Relaxed structures: Ag2SnGeTe4

One point defect at a time was put into Ag2SnGeTe4: Ag-on-Ge antisite; Sn vacancy. The perfect cell has 32 atoms. Its lattice was held, and the atoms relaxed.

A neutral Ag-on-Ge antisite in Ag2SnGeTe4 (Fmm2), 32-atom cell, relaxed in r2SCAN:
{"group": "Imm2", "cell": {"a": 10.257, "b": 17.206, "c": 11.818}, "sites": [["Ag", "2b", 0, 0.5, 0.7257], ["Ag", "8e", 0.2394, 0.1286, 0.0006], ["Ag", "8e", 0.2414, 0.3777, 0.0084], ["Ge", "2a", 0, 0, 0.7423], ["Ge", "4d", 0, 0.2517, 0.269], ["Sn", "2a", 0, 0, 0.2623], ["Sn", "2b", 0, 0.5, 0.2891], ["Sn", "4d", 0, 0.256, 0.74], ["Te", "4c", 0.2164, 0, 0.8553], ["Te", "4c", 0.2457, 0.5, 0.8542], ["Te", "4d", 0, 0.1202, 0.599], ["Te", "4d", 0, 0.1325, 0.1154], ["Te", "4d", 0, 0.3737, 0.5791], ["Te", "4d", 0, 0.3737, 0.1211], ["Te", "8e", 0.242, 0.2536, 0.8525]]}

A neutral Ag-on-Ge antisite in Ag2SnGeTe4 (Fmm2), 32-atom cell, relaxed in PBEsol:
{"group": "Imm2", "cell": {"a": 10.177, "b": 17.273, "c": 11.407}, "sites": [["Ag", "2a", 0, 0, 0.2814], ["Ag", "8e", 0.2293, 0.3726, 0.0002], ["Ag", "8e", 0.2321, 0.1231, 0.9914], ["Ge", "2b", 0, 0.5, 0.2714], ["Ge", "4d", 0, 0.2485, 0.7147], ["Sn", "2a", 0, 0, 0.6967], ["Sn", "2b", 0, 0.5, 0.7177], ["Sn", "4d", 0, 0.242, 0.2752], ["Te", "4c", 0.2131, 0.5, 0.1449], ["Te", "4c", 0.2263, 0, 0.1416], ["Te", "4d", 0, 0.1213, 0.4409], ["Te", "4d", 0, 0.1273, 0.8678], ["Te", "4d", 0, 0.3679, 0.8731], ["Te", "4d", 0, 0.3795, 0.42], ["Te", "8e", 0.2362, 0.2466, 0.1448]]}

A neutral Sn vacancy in Ag2SnGeTe4 (Fmm2), 32-atom cell, relaxed in r2SCAN:
{"group": "Imm2", "cell": {"a": 10.257, "b": 17.206, "c": 11.818}, "sites": [["Ag", "8e", 0.2426, 0.1265, 0.0102], ["Ag", "8e", 0.247, 0.3811, 0.9936], ["Ge", "2a", 0, 0, 0.7445], ["Ge", "2b", 0, 0.5, 0.7528], ["Ge", "4d", 0, 0.2482, 0.2379], ["Sn", "2b", 0, 0.5, 0.2707], ["Sn", "4d", 0, 0.2505, 0.7685], ["Te", "4c", 0.2214, 0, 0.8564], ["Te", "4c", 0.2319, 0.5, 0.8361], ["Te", "4d", 0, 0.1202, 0.6026], ["Te", "4d", 0, 0.1262, 0.1138], ["Te", "4d", 0, 0.3738, 0.1041], ["Te", "4d", 0, 0.3809, 0.6048], ["Te", "8e", 0.2186, 0.2518, 0.3559]]}

A neutral Sn vacancy in Ag2SnGeTe4 (Fmm2), 32-atom cell, relaxed in PBEsol:
{"group": "Imm2", "cell": {"a": 10.177, "b": 17.273, "c": 11.407}, "sites": [["Ag", "8e", 0.2408, 0.1256, 0.9892], ["Ag", "8e", 0.2481, 0.3814, 0.0082], ["Ge", "2a", 0, 0, 0.2542], ["Ge", "2b", 0, 0.5, 0.2469], ["Ge", "4d", 0, 0.2493, 0.76], ["Sn", "2b", 0, 0.5, 0.7303], ["Sn", "4d", 0, 0.2509, 0.2321], ["Te", "4c", 0.2249, 0, 0.14], ["Te", "4c", 0.2373, 0.5, 0.1658], ["Te", "4d", 0, 0.1199, 0.4012], ["Te", "4d", 0, 0.1238, 0.8811], ["Te", "4d", 0, 0.3734, 0.9014], ["Te", "4d", 0, 0.3813, 0.4], ["Te", "8e", 0.2232, 0.2522, 0.6402]]}
